Relaxed structures: Rb2WCl6

Films of Rb2WCl6 with (111) faces were cut to different thicknesses. Each has the bulk's composition, and bare surfaces. The in-plane lattice was held at the bulk's, and all atoms relaxed.

The (111) surface of Rb2WCl6 (Fm-3m), 5.7 Å film, relaxed in PBEsol (VASP):
9
Lattice="6.9602 0 0 -3.4801 6.0277 0 0 0 15.8415" pbc="T T F"
Cl 3.48 0.076 6.558
Cl 1.806 2.976 6.558
Cl 5.154 2.976 6.558
Rb 0 0 6.672
W 3.48 2.009 7.921
Rb 0 4.018 9.169
Cl 1.806 1.043 9.284
Cl 5.154 1.043 9.284
Cl 3.48 3.942 9.284

The (111) surface of Rb2WCl6 (Fm-3m), 11.4 Å film, relaxed in PBEsol (VASP):
18
Lattice="6.9602 0 0 -3.4801 6.0277 0 0 0 21.5245" pbc="T T F"
Cl 3.48 0.071 6.545
Cl 1.801 2.979 6.545
Cl 5.159 2.979 6.545
Rb 0 0 6.658
W 3.48 2.009 7.891
Cl 1.815 1.048 9.271
Cl 5.145 1.048 9.271
Cl 3.48 3.932 9.271
Rb 0 4.018 9.328
Rb 3.48 2.009 12.197
Cl 0 2.096 12.253
Cl -1.665 4.98 12.253
Cl 1.665 4.98 12.253
W 0 4.018 13.634
Rb 0 0 14.867
Cl -1.679 3.049 14.979
Cl 1.679 3.049 14.979
Cl 0 5.957 14.979

The (111) surface of Rb2WCl6 (Fm-3m), 17.0 Å film, relaxed in PBEsol (VASP):
27
Lattice="6.9602 0 0 -3.4801 6.0277 0 0 0 27.2075" pbc="T T F"
Cl 3.48 0.071 6.539
Cl 1.802 2.978 6.539
Cl 5.159 2.978 6.539
Rb 0 0 6.65
W 3.48 2.009 7.885
Cl 1.815 1.048 9.264
Cl 5.145 1.048 9.264
Cl 3.48 3.932 9.264
Rb 0 4.018 9.327
Rb 3.48 2.009 12.182
Cl 0 2.091 12.239
Cl -1.67 4.982 12.239
Cl 1.67 4.982 12.239
W 0 4.018 13.604
Rb 0 0 15.025
Cl -1.67 3.055 14.968
Cl 1.67 3.055 14.968
Cl 0 5.946 14.968
Cl 1.665 0.961 17.943
Cl 5.295 0.961 17.943
Rb 0 4.018 17.88
Cl 3.48 4.105 17.943
W 0 0 19.322
Rb 3.48 2.009 20.557
Cl 0 1.938 20.669
Cl -1.802 5.059 20.669
Cl 1.802 5.059 20.669

The (111) surface of Rb2WCl6 (Fm-3m), 22.7 Å film, relaxed in PBEsol (VASP):
36
Lattice="6.9602 0 0 -3.4801 6.0277 0 0 0 32.8904" pbc="T T F"
Cl 3.48 0.071 6.529
Cl 1.801 2.978 6.529
Cl 5.159 2.978 6.529
Rb 0 0 6.64
W 3.48 2.009 7.876
Cl 1.815 1.048 9.254
Cl 5.145 1.048 9.254
Cl 3.48 3.932 9.254
Rb 0 4.018 9.313
Rb 3.48 2.009 12.169
Cl 0 2.091 12.229
Cl -1.669 4.982 12.229
Cl 1.669 4.982 12.229
W 0 4.018 13.594
Rb 0 0 15.022
Cl -1.669 3.055 14.957
Cl 1.669 3.055 14.957
Cl 0 5.946 14.957
Cl 1.669 0.964 17.933
Cl 5.291 0.964 17.933
Rb 0 4.018 17.868
Cl 3.48 4.1 17.933
W 0 0 19.296
Cl 0 1.928 20.661
Rb 3.48 2.009 20.721
Cl -1.811 5.064 20.661
Cl 1.811 5.064 20.661
Rb 0 0 23.577
Cl 3.48 0.086 23.636
Cl 1.815 2.971 23.636
Cl 5.145 2.971 23.636
W 3.48 2.009 25.015
Rb 0 4.018 26.251
Cl 1.801 1.04 26.361
Cl 5.159 1.04 26.361
Cl 3.48 3.948 26.361
